Relaxed structures: PbGe2Br6

In PbGe2Br6, every Pb atom was replaced by Sr, Sn or Ba. Each began in the structure of PbGe2Br6, and the atoms and the lattice relaxed within its symmetry.

SrGe2Br6 (C2/m), relaxed in rVV10:
{"group": "C2/m", "cell": {"a": 17.253, "b": 4.233, "c": 8.011, "beta": 97.19}, "sites": [["Br", "4i", 0.0023, 0.5, 0.2702], ["Br", "4i", 0.1648, 0, 0.5899], ["Br", "4i", 0.1778, 0, 0.1024], ["Ge", "4i", 0.1698, 0.5, 0.3432], ["Sr", "2a", 0, 0, 0]]}

SnGe2Br6 (C2/m), relaxed in rVV10:
{"group": "C2/m", "cell": {"a": 17.319, "b": 4.15, "c": 8.023, "beta": 99.07}, "sites": [["Br", "4i", 0.0004, 0.5, 0.7286], ["Br", "4i", 0.1658, 0, 0.5891], ["Br", "4i", 0.1769, 0, 0.0955], ["Ge", "4i", 0.1689, 0.5, 0.3399], ["Sn", "2a", 0, 0, 0]]}

BaGe2Br6 (C2/m), unstable to distortion according to a learned potential, relaxed in rVV10:
{"group": "C2/m", "cell": {"a": 17.055, "b": 4.35, "c": 8.213, "beta": 94.11}, "sites": [["Ba", "2a", 0, 0, 0], ["Br", "4i", 0.0058, 0.5, 0.2818], ["Br", "4i", 0.1626, 0, 0.5885], ["Br", "4i", 0.1861, 0, 0.1225], ["Ge", "4i", 0.172, 0.5, 0.35]]}

BaGe2Br6 (C2/m), held on the lattice of PbGe2Br6, relaxed in r2SCAN+rVV10:
{"group": "C2/m", "cell": {"a": 17.255, "b": 4.107, "c": 8.078, "beta": 99.83}, "sites": [["Ba", "2a", 0, 0, 0], ["Br", "4i", 0.0083, 0.5, 0.2906], ["Br", "4i", 0.1648, 0, 0.5865], ["Br", "4i", 0.1844, 0, 0.1157], ["Ge", "4i", 0.1722, 0.5, 0.3492]]}

BaGe2Br6 (C2/m), held on the lattice of PbGe2Br6, relaxed in rVV10:
{"group": "C2/m", "cell": {"a": 17.304, "b": 4.176, "c": 8.082, "beta": 98.65}, "sites": [["Ba", "2a", 0, 0, 0], ["Br", "4i", 0.0057, 0.5, 0.2899], ["Br", "4i", 0.1634, 0, 0.5907], ["Br", "4i", 0.1849, 0, 0.1106], ["Ge", "4i", 0.1715, 0.5, 0.348]]}
